Relaxed structures: AgInSe2

The amount of Ge in AgInSe2 was varied, by putting it in place of one In atom in cells of 32 and 16 atoms. In each cell the atoms and the lattice relaxed.

AgInSe2 (I-42d), relaxed in PBE (SIESTA):
{"group": "I-42d", "cell": {"a": 6.247, "c": 12.157}, "sites": [["Ag", "4a", 0, 0, 0], ["In", "4b", 0, 0, 0.5], ["Se", "8d", 0.2455, 0.25, 0.625]]}

Ge substituting for In in AgInSe2 (I-42d), 12.5% Ge, relaxed in PBEsol (VASP):
{"group": "I-4", "cell": {"a": 8.564, "c": 23.69}, "sites": [["Ag", "4e", 0, 0, 0.248], ["Ag", "4f", 0, 0.5, 0.0005], ["Ag", "8g", 0.2432, 0.2446, 0.3771], ["Ge", "2b", 0, 0, 0.5], ["In", "2a", 0, 0, 0], ["In", "2c", 0, 0.5, 0.25], ["In", "2d", 0, 0.5, 0.75], ["In", "8g", 0.2482, 0.2493, 0.1252], ["Se", "8g", 0.0012, 0.25, 0.9373], ["Se", "8g", 0.0013, 0.2484, 0.6878], ["Se", "8g", 0.0038, 0.755, 0.4404], ["Se", "8g", 0.005, 0.7486, 0.1864]]}

Ge substituting for In in AgInSe2 (I-42d), 12.5% Ge, relaxed in PBE (SIESTA):
{"group": "I-4", "cell": {"a": 8.828, "c": 24.239}, "sites": [["Ag", "4e", 0, 0, 0.2485], ["Ag", "4f", 0, 0.5, 0.0004], ["Ag", "8g", 0.2434, 0.2451, 0.3769], ["Ge", "2b", 0, 0, 0.5], ["In", "2a", 0, 0, 0], ["In", "2c", 0, 0.5, 0.25], ["In", "2d", 0, 0.5, 0.75], ["In", "8g", 0.2478, 0.2486, 0.1253], ["Se", "8g", 0.0008, 0.7526, 0.9373], ["Se", "8g", 0.0025, 0.7466, 0.1867], ["Se", "8g", 0.004, 0.2513, 0.6877], ["Se", "8g", 0.0066, 0.7559, 0.4398]]}

Ge substituting for In in AgInSe2 (I-42d), 25% Ge, relaxed in PBEsol (VASP):
16
Lattice="3.0238 3.0179 5.917 -3.0238 -3.0179 5.917 6.0528 -6.041 0" pbc="T T T"
Se 4.566 -4.57 1.465
Se 1.567 -1.508 1.538
In 3.028 -6.04 2.967
Ge 3.025 -0.001 2.97
Se 4.524 -1.489 4.381
Se 1.526 1.486 4.381
Se 1.518 -4.52 4.452
Se -1.516 -1.518 4.452
In 6.041 -6.019 5.92
Ag 2.999 -2.932 5.912
In 6.062 -0.025 5.92
Ag 3.051 2.929 5.912
Se 4.514 -4.491 7.382
Se 1.459 -1.512 7.455
Ag 3.028 -6.04 8.869
Ag 3.025 -0.001 8.863

Ge substituting for In in AgInSe2 (I-42d), 25% Ge, relaxed in r2SCAN+rVV10 (VASP):
16
Lattice="3.0542 3.0456 5.8756 -3.0542 -3.0456 5.8756 6.1165 -6.0993 0" pbc="T T T"
In 3.076 -3.071 0.004
Se 4.583 -4.618 1.453
Se 1.618 -1.526 1.528
Ge 3.056 -0.002 2.948
In 3.06 -6.097 2.951
Se 4.579 -1.467 4.344
Se 1.534 1.463 4.344
Se 4.58 -7.605 4.425
Se 1.541 -4.59 4.425
In 6.098 -6.078 5.88
Ag 3.036 -2.943 5.871
Ag 3.076 2.939 5.871
Se 4.591 -4.531 7.329
Se 1.44 -1.523 7.404
Ag 3.06 -6.097 8.808
Ag 3.056 -0.002 8.799

Ge substituting for In in AgInSe2 (I-42d), 25% Ge, relaxed in PBE (SIESTA):
16
Lattice="3.1185 3.1104 6.0603 -3.1185 -3.1104 6.0603 6.2415 -6.2253 0" pbc="T T T"
In 3.142 -3.137 0.002
Se 4.679 -4.709 1.505
Se 1.641 -1.565 1.561
In 3.122 -6.224 3.041
Ge 3.12 -0.001 3.037
Se 4.675 -1.508 4.497
Se 1.564 1.505 4.497
Se 4.675 -7.763 4.559
Se 1.569 -4.685 4.559
In 6.221 -6.201 6.062
Ag 3.099 -3.023 6.057
Ag 3.14 3.02 6.057
Se 4.683 -4.629 7.565
Se 1.48 -1.547 7.621
Ag 3.122 -6.224 9.087
Ag 3.12 -0.001 9.075
